Relaxed structures: In2Ga2S3Se

The amount of Ge in a sheet of In2Ga2S3Se was varied, by putting it in place of one Ga atom (next to 1 In and 3 S) in cells of 32 and 16 atoms. In each cell the atoms and the in-plane lattice relaxed.

A sheet of In2Ga2S3Se, relaxed in r2SCAN (VASP):
8
Lattice="6.5489 0 0 0 3.7719 0 0 0 18.0585" pbc="T T F"
Se 4.313 0 6.528
S 1.155 1.886 6.647
Ga 3.228 1.886 7.666
In 0.034 0 7.893
In 3.254 1.886 10.295
Ga 0.027 0 10.515
S 2.113 0 11.542
S 5.523 1.886 11.48

A sheet of In2Ga2S3Se, relaxed in PBEsol (GPAW):
8
Lattice="6.5006 0 0 0 3.7483 0 0 0 18.0585" pbc="T T F"
Se 4.287 0 6.515
S 1.133 1.874 6.632
Ga 3.21 1.874 7.688
In 0.032 0 7.888
In 3.232 1.874 10.298
Ga 0.025 0 10.492
S 5.472 1.874 11.496
S 2.111 0 11.555

Ge substituting for Ga (next to 1 In and 3 S) in a sheet of In2Ga2S3Se, 12.5% Ge, relaxed in r2SCAN (VASP):
32
Lattice="-6.5433 7.6413 0 -6.5433 -7.6413 0 0 0 18.0585" pbc="T T F"
Se -8.775 -3.821 6.535
Se -8.779 0 6.543
Se -8.775 3.821 6.535
S -5.379 -5.695 6.636
S -5.378 -1.908 6.641
Se -2.241 0 6.561
S -5.378 1.908 6.641
S -5.379 5.695 6.636
Ga -9.852 -1.915 7.658
Ga -3.311 -1.921 7.675
Ga -9.852 1.915 7.658
Ga -3.311 1.921 7.675
In -13.004 0 7.838
In -6.498 -3.799 7.89
In -6.482 0 7.883
In -6.498 3.799 7.89
In -9.845 -1.924 10.289
In -3.289 -1.934 10.303
In -9.845 1.924 10.289
In -3.289 1.934 10.303
Ga -6.523 -3.75 10.511
Ga -6.506 0 10.505
Ga -6.523 3.75 10.511
Ge -0.085 0 10.589
S -7.586 -5.57 11.513
S -4.433 -3.82 11.537
S -7.568 -1.864 11.471
S -11.018 0 11.503
S -4.397 0 11.518
S -7.568 1.864 11.471
S -4.433 3.82 11.537
S -7.586 5.57 11.513

Ge substituting for Ga (next to 1 In and 3 S) in a sheet of In2Ga2S3Se, 12.5% Ge, relaxed in PBEsol (GPAW):
32
Lattice="-6.5008 7.5797 0 -6.5008 -7.5797 0 0 0 18.0585" pbc="T T F"
Se -8.714 -3.79 6.52
Se -8.715 0 6.529
Se -2.222 0 6.545
Se -8.714 3.79 6.52
S -5.354 -5.65 6.624
S -5.36 -1.893 6.628
S -5.36 1.893 6.628
S -5.354 5.65 6.624
Ga -9.78 -1.898 7.682
Ga -3.287 -1.905 7.692
Ga -9.78 1.898 7.682
Ga -3.287 1.905 7.692
In -12.923 0 7.841
In -6.461 -3.772 7.885
In -6.445 0 7.883
In -6.461 3.772 7.885
In -9.772 -1.911 10.292
In -3.273 -1.913 10.301
In -9.772 1.911 10.292
In -3.273 1.913 10.301
Ga -6.481 -3.728 10.488
Ga -6.472 0 10.489
Ga -6.481 3.728 10.488
Ge -0.072 0 10.573
S -7.545 -5.558 11.518
S -7.529 -1.861 11.494
S -10.922 0 11.515
S -4.362 0 11.534
S -7.529 1.861 11.494
S -7.545 5.558 11.518
S -4.39 -3.791 11.551
S -4.39 3.791 11.551

Ge substituting for Ga (next to 1 In and 3 S) in a sheet of In2Ga2S3Se, 25% Ge, relaxed in r2SCAN (VASP):
16
Lattice="0 -7.7353 0 6.5184 3.8677 0 0 0 18.0585" pbc="T T F"
Se 4.288 0 6.53
S 1.166 -5.773 6.626
Se 4.298 -3.868 6.579
S 1.166 -1.962 6.626
Ga 3.228 -5.812 7.662
Ga 3.228 -1.924 7.662
In 0.055 -3.868 7.872
In 0.111 0 7.855
In 3.233 -1.901 10.292
In 3.233 1.901 10.292
Ga 0.047 -3.868 10.489
Ge 6.411 -3.868 10.607
S 2.157 -3.868 11.493
S 5.478 -1.781 11.51
S 2.053 0 11.525
S 5.478 1.781 11.51

Ge substituting for Ga (next to 1 In and 3 S) in a sheet of In2Ga2S3Se, 25% Ge, relaxed in PBEsol (GPAW):
16
Lattice="0 -7.659 0 6.4775 3.8295 0 0 0 18.0585" pbc="T T F"
Se 4.266 0 6.508
S 1.147 -5.718 6.608
Se 4.286 -3.83 6.578
S 1.147 -1.941 6.608
Ga 3.21 -5.758 7.682
Ga 3.21 -1.901 7.682
In 0.05 -3.83 7.855
In 0.118 0 7.872
In 3.207 -1.878 10.291
In 3.207 1.878 10.291
Ga 0.044 -3.83 10.452
Ge 6.379 -3.83 10.606
S 2.148 -3.83 11.501
S 5.43 -1.774 11.52
S 5.43 1.774 11.52
S 2.062 0 11.555
